Relaxed structures: IrRh2Al4

In IrRh2Al4, a fraction x of the Rh atoms was replaced by Co. Every composition used one cell of 7 atoms with 2 of these sites, and the atoms and the lattice relaxed.

IrRh2Al4 (Cmmm), relaxed in PBEsol (our DFT code):
{"group": "Cmmm", "cell": {"a": 5.766, "b": 8.454, "c": 4.204}, "sites": [["Al", "4f", 0.25, 0.25, 0.5], ["Al", "4g", 0.2312, 0, 0], ["Ir", "2c", 0, 0.5, 0.5], ["Rh", "4i", 0, 0.2588, 0]]}

IrRh2Al4 (Cmmm), relaxed in LDA (VASP):
{"group": "Cmmm", "cell": {"a": 5.73, "b": 8.413, "c": 4.181}, "sites": [["Al", "4f", 0.25, 0.25, 0.5], ["Al", "4g", 0.2312, 0, 0], ["Ir", "2c", 0, 0.5, 0.5], ["Rh", "4i", 0, 0.2585, 0]]}

IrRh2Al4 (Cmmm), relaxed in OFR2 (VASP):
{"group": "Cmmm", "cell": {"a": 5.761, "b": 8.453, "c": 4.203}, "sites": [["Al", "4f", 0.25, 0.25, 0.5], ["Al", "4g", 0.2316, 0, 0], ["Ir", "2c", 0, 0.5, 0.5], ["Rh", "4i", 0, 0.2579, 0]]}

IrRh2Al4 (Cmmm), relaxed in HSE06 (our DFT code):
{"group": "Cmmm", "cell": {"a": 5.761, "b": 8.442, "c": 4.206}, "sites": [["Al", "4f", 0.25, 0.25, 0.5], ["Al", "4g", 0.2322, 0, 0], ["Ir", "2c", 0, 0.5, 0.5], ["Rh", "4i", 0, 0.2583, 0]]}

IrCoRhAl4 (Amm2), relaxed in PBEsol (our DFT code):
{"group": "Amm2", "cell": {"a": 4.138, "b": 5.693, "c": 8.348}, "sites": [["Al", "4d", 0, 0.2294, 0.9979], ["Al", "4e", 0.5, 0.2425, 0.7538], ["Co", "2a", 0, 0, 0.7364], ["Ir", "2b", 0.5, 0, 0.5033], ["Rh", "2a", 0, 0, 0.2571]]}

IrCoRhAl4 (Amm2), relaxed in LDA (VASP):
{"group": "Amm2", "cell": {"a": 4.113, "b": 5.654, "c": 8.305}, "sites": [["Al", "4d", 0, 0.2293, 0.9979], ["Al", "4e", 0.5, 0.2422, 0.7538], ["Co", "2a", 0, 0, 0.7368], ["Ir", "2b", 0.5, 0, 0.5032], ["Rh", "2a", 0, 0, 0.2567]]}

IrCoRhAl4 (Amm2), relaxed in OFR2 (VASP):
{"group": "Amm2", "cell": {"a": 4.135, "b": 5.685, "c": 8.345}, "sites": [["Al", "4d", 0, 0.2296, 0.9976], ["Al", "4e", 0.5, 0.2421, 0.7541], ["Co", "2a", 0, 0, 0.7371], ["Ir", "2b", 0.5, 0, 0.5034], ["Rh", "2a", 0, 0, 0.256]]}

IrCoRhAl4 (Amm2), relaxed in HSE06 (our DFT code):
{"group": "Amm2", "cell": {"a": 4.131, "b": 5.679, "c": 8.346}, "sites": [["Al", "4d", 0, 0.2298, 0.9979], ["Al", "4e", 0.5, 0.2421, 0.7535], ["Co", "2a", 0, 0, 0.7371], ["Ir", "2b", 0.5, 0, 0.5035], ["Rh", "2a", 0, 0, 0.2566]]}

IrCo2Al4 (Cmmm), relaxed in r2SCAN (our DFT code):
{"group": "Cmmm", "cell": {"a": 5.619, "b": 8.219, "c": 4.084}, "sites": [["Al", "4f", 0.25, 0.25, 0.5], ["Al", "4g", 0.2283, 0, 0], ["Co", "4i", 0, 0.2609, 0], ["Ir", "2c", 0, 0.5, 0.5]]}

IrCo2Al4 (Cmmm), relaxed in PBEsol (our DFT code):
{"group": "Cmmm", "cell": {"a": 5.621, "b": 8.21, "c": 4.075}, "sites": [["Al", "4f", 0.25, 0.25, 0.5], ["Al", "4g", 0.2277, 0, 0], ["Co", "4i", 0, 0.2618, 0], ["Ir", "2c", 0, 0.5, 0.5]]}

IrCo2Al4 (Cmmm), relaxed in LDA (VASP):
{"group": "Cmmm", "cell": {"a": 5.58, "b": 8.163, "c": 4.049}, "sites": [["Al", "4f", 0.25, 0.25, 0.5], ["Al", "4g", 0.2276, 0, 0], ["Co", "4i", 0, 0.2614, 0], ["Ir", "2c", 0, 0.5, 0.5]]}

IrCo2Al4 (Cmmm), relaxed in OFR2 (VASP):
{"group": "Cmmm", "cell": {"a": 5.61, "b": 8.203, "c": 4.072}, "sites": [["Al", "4f", 0.25, 0.25, 0.5], ["Al", "4g", 0.2279, 0, 0], ["Co", "4i", 0, 0.2609, 0], ["Ir", "2c", 0, 0.5, 0.5]]}

IrCo2Al4 (Cmmm), relaxed in HSE06 (our DFT code):
{"group": "Cmmm", "cell": {"a": 5.601, "b": 8.207, "c": 4.06}, "sites": [["Al", "4f", 0.25, 0.25, 0.5], ["Al", "4g", 0.2278, 0, 0], ["Co", "4i", 0, 0.2614, 0], ["Ir", "2c", 0, 0.5, 0.5]]}
